Relaxed structures: CsRbK4Te2H2

A uniaxial stress strained CsRbK4Te2H2 along [110]. Positive strain is tensile. Indices refer to the conventional cell of the ordered crystal (I4/mmm). On the tetragonal axes of the simpler crystal in which Cs and Rb aren't told apart, [110] is of the type <100>. The atoms and the rest of the lattice relaxed, so that the only stress is the imposed one.

CsRbK4Te2H2 (I4/mmm), relaxed in LDA (VASP):
{"group": "I4/mmm", "cell": {"a": 7.472, "c": 10.864}, "sites": [["Cs", "2a", 0, 0, 0], ["H", "4e", 0, 0, 0.2578], ["K", "8f", 0.25, 0.25, 0.25], ["Rb", "2b", 0, 0, 0.5], ["Te", "4c", 0, 0.5, 0]]}

CsRbK4Te2H2 (I4/mmm), relaxed in r2SCAN+D3(BJ)-ATM (our DFT code):
{"group": "I4/mmm", "cell": {"a": 7.665, "c": 11.108}, "sites": [["Cs", "2a", 0, 0, 0], ["H", "4e", 0, 0, 0.2578], ["K", "8f", 0.25, 0.25, 0.25], ["Rb", "2b", 0, 0, 0.5], ["Te", "4c", 0, 0.5, 0]]}

CsRbK4Te2H2 (I4/mmm), relaxed in AM05 (SIESTA):
{"group": "I4/mmm", "cell": {"a": 7.68, "c": 11.202}, "sites": [["Cs", "2a", 0, 0, 0], ["H", "4e", 0, 0, 0.2571], ["K", "8f", 0.25, 0.25, 0.25], ["Rb", "2b", 0, 0, 0.5], ["Te", "4c", 0, 0.5, 0]]}

CsRbK4Te2H2 (I4/mmm), -1.5% uniaxial strain along [110], relaxed in r2SCAN (our DFT code):
{"group": "Fmmm", "cell": {"a": 10.767, "b": 10.99, "c": 11.225}, "sites": [["Cs", "4a", 0, 0, 0], ["H", "8i", 0, 0, 0.2578], ["K", "8c", 0, 0.25, 0.25], ["K", "8d", 0.25, 0, 0.25], ["Rb", "4b", 0, 0, 0.5], ["Te", "8e", 0.25, 0.25, 0]]}

CsRbK4Te2H2 (I4/mmm), -1.5% uniaxial strain along [110], relaxed in PBEsol (our DFT code):
{"group": "Fmmm", "cell": {"a": 10.622, "b": 10.842, "c": 11.111}, "sites": [["Cs", "4a", 0, 0, 0], ["H", "8i", 0, 0, 0.2574], ["K", "8c", 0, 0.25, 0.25], ["K", "8d", 0.25, 0, 0.25], ["Rb", "4b", 0, 0, 0.5], ["Te", "8e", 0.25, 0.25, 0]]}

CsRbK4Te2H2 (I4/mmm), -1.5% uniaxial strain along [110], relaxed in LDA (VASP):
{"group": "Fmmm", "cell": {"a": 10.409, "b": 10.628, "c": 10.876}, "sites": [["Cs", "4a", 0, 0, 0], ["H", "8i", 0, 0, 0.2578], ["K", "8c", 0, 0.25, 0.25], ["K", "8d", 0.25, 0, 0.25], ["Rb", "4b", 0, 0, 0.5], ["Te", "8e", 0.25, 0.25, 0]]}

CsRbK4Te2H2 (I4/mmm), -1.5% uniaxial strain along [110], relaxed in AM05 (SIESTA):
{"group": "Fmmm", "cell": {"a": 10.698, "b": 10.923, "c": 11.219}, "sites": [["Cs", "4a", 0, 0, 0], ["H", "8i", 0, 0, 0.2571], ["K", "8c", 0, 0.25, 0.25], ["K", "8d", 0.25, 0, 0.25], ["Rb", "4b", 0, 0, 0.5], ["Te", "8e", 0.25, 0.25, 0]]}

CsRbK4Te2H2 (I4/mmm), -3% uniaxial strain along [110], relaxed in r2SCAN (our DFT code):
{"group": "Fmmm", "cell": {"a": 10.603, "b": 11.052, "c": 11.238}, "sites": [["Cs", "4a", 0, 0, 0], ["H", "8i", 0, 0, 0.2578], ["K", "8c", 0, 0.25, 0.25], ["K", "8d", 0.25, 0, 0.25], ["Rb", "4b", 0, 0, 0.5], ["Te", "8e", 0.25, 0.25, 0]]}

CsRbK4Te2H2 (I4/mmm), -3% uniaxial strain along [110], relaxed in PBEsol (our DFT code):
{"group": "Fmmm", "cell": {"a": 10.461, "b": 10.903, "c": 11.125}, "sites": [["Cs", "4a", 0, 0, 0], ["H", "8i", 0, 0, 0.2574], ["K", "8c", 0, 0.25, 0.25], ["K", "8d", 0.25, 0, 0.25], ["Rb", "4b", 0, 0, 0.5], ["Te", "8e", 0.25, 0.25, 0]]}

CsRbK4Te2H2 (I4/mmm), -3% uniaxial strain along [110], relaxed in LDA (VASP):
{"group": "Fmmm", "cell": {"a": 10.25, "b": 10.691, "c": 10.89}, "sites": [["Cs", "4a", 0, 0, 0], ["H", "8i", 0, 0, 0.2578], ["K", "8c", 0, 0.25, 0.25], ["K", "8d", 0.25, 0, 0.25], ["Rb", "4b", 0, 0, 0.5], ["Te", "8e", 0.25, 0.25, 0]]}

CsRbK4Te2H2 (I4/mmm), -3% uniaxial strain along [110], relaxed in AM05 (SIESTA):
{"group": "Fmmm", "cell": {"a": 10.535, "b": 10.987, "c": 11.237}, "sites": [["Cs", "4a", 0, 0, 0], ["H", "8i", 0, 0, 0.2571], ["K", "8c", 0, 0.25, 0.25], ["K", "8d", 0.25, 0, 0.25], ["Rb", "4b", 0, 0, 0.5], ["Te", "8e", 0.25, 0.25, 0]]}

CsRbK4Te2H2 (I4/mmm), -4.5% uniaxial strain along [110], relaxed in r2SCAN (our DFT code):
{"group": "Fmmm", "cell": {"a": 10.439, "b": 11.117, "c": 11.254}, "sites": [["Cs", "4a", 0, 0, 0], ["H", "8i", 0, 0, 0.2578], ["K", "8c", 0, 0.25, 0.25], ["K", "8d", 0.25, 0, 0.25], ["Rb", "4b", 0, 0, 0.5], ["Te", "8e", 0.25, 0.25, 0]]}

CsRbK4Te2H2 (I4/mmm), -4.5% uniaxial strain along [110], relaxed in PBEsol (our DFT code):
{"group": "Fmmm", "cell": {"a": 10.299, "b": 10.968, "c": 11.141}, "sites": [["Cs", "4a", 0, 0, 0], ["H", "8i", 0, 0, 0.2575], ["K", "8c", 0, 0.25, 0.25], ["K", "8d", 0.25, 0, 0.25], ["Rb", "4b", 0, 0, 0.5], ["Te", "8e", 0.25, 0.25, 0]]}

CsRbK4Te2H2 (I4/mmm), -4.5% uniaxial strain along [110], relaxed in LDA (VASP):
{"group": "Fmmm", "cell": {"a": 10.092, "b": 10.759, "c": 10.905}, "sites": [["Cs", "4a", 0, 0, 0], ["H", "8i", 0, 0, 0.2578], ["K", "8c", 0, 0.25, 0.25], ["K", "8d", 0.25, 0, 0.25], ["Rb", "4b", 0, 0, 0.5], ["Te", "8e", 0.25, 0.25, 0]]}

CsRbK4Te2H2 (I4/mmm), -4.5% uniaxial strain along [110], relaxed in r2SCAN+D3(BJ)-ATM (our DFT code):
{"group": "Fmmm", "cell": {"a": 10.353, "b": 11.026, "c": 11.147}, "sites": [["Cs", "4a", 0, 0, 0], ["H", "8i", 0, 0, 0.2579], ["K", "8c", 0, 0.25, 0.25], ["K", "8d", 0.25, 0, 0.25], ["Rb", "4b", 0, 0, 0.5], ["Te", "8e", 0.25, 0.25, 0]]}

CsRbK4Te2H2 (I4/mmm), -4.5% uniaxial strain along [110], relaxed in AM05 (SIESTA):
{"group": "Fmmm", "cell": {"a": 10.372, "b": 11.055, "c": 11.254}, "sites": [["Cs", "4a", 0, 0, 0], ["H", "8i", 0, 0, 0.2572], ["K", "8c", 0, 0.25, 0.25], ["K", "8d", 0.25, 0, 0.25], ["Rb", "4b", 0, 0, 0.5], ["Te", "8e", 0.25, 0.25, 0]]}

CsRbK4Te2H2 (I4/mmm), -4.5% uniaxial strain along [110], other dimensions held, relaxed in r2SCAN (our DFT code):
{"group": "Fmmm", "cell": {"a": 10.439, "b": 10.931, "c": 11.213}, "sites": [["Cs", "4a", 0, 0, 0], ["H", "8i", 0, 0, 0.2579], ["K", "8c", 0, 0.25, 0.25], ["K", "8d", 0.25, 0, 0.25], ["Rb", "4b", 0, 0, 0.5], ["Te", "8e", 0.25, 0.25, 0]]}

CsRbK4Te2H2 (I4/mmm), -4.5% uniaxial strain along [110], other dimensions held, relaxed in PBEsol (our DFT code):
{"group": "Fmmm", "cell": {"a": 10.299, "b": 10.784, "c": 11.099}, "sites": [["Cs", "4a", 0, 0, 0], ["H", "8i", 0, 0, 0.2575], ["K", "8c", 0, 0.25, 0.25], ["K", "8d", 0.25, 0, 0.25], ["Rb", "4b", 0, 0, 0.5], ["Te", "8e", 0.25, 0.25, 0]]}

CsRbK4Te2H2 (I4/mmm), -4.5% uniaxial strain along [110], other dimensions held, relaxed in LDA (VASP):
{"group": "Fmmm", "cell": {"a": 10.092, "b": 10.567, "c": 10.864}, "sites": [["Cs", "4a", 0, 0, 0], ["H", "8i", 0, 0, 0.2578], ["K", "8c", 0, 0.25, 0.25], ["K", "8d", 0.25, 0, 0.25], ["Rb", "4b", 0, 0, 0.5], ["Te", "8e", 0.25, 0.25, 0]]}

CsRbK4Te2H2 (I4/mmm), -4.5% uniaxial strain along [110], other dimensions held, relaxed in AM05 (SIESTA):
{"group": "Fmmm", "cell": {"a": 10.372, "b": 10.861, "c": 11.202}, "sites": [["Cs", "4a", 0, 0, 0], ["H", "8i", 0, 0, 0.2572], ["K", "8c", 0, 0.25, 0.25], ["K", "8d", 0.25, 0, 0.25], ["Rb", "4b", 0, 0, 0.5], ["Te", "8e", 0.25, 0.25, 0]]}
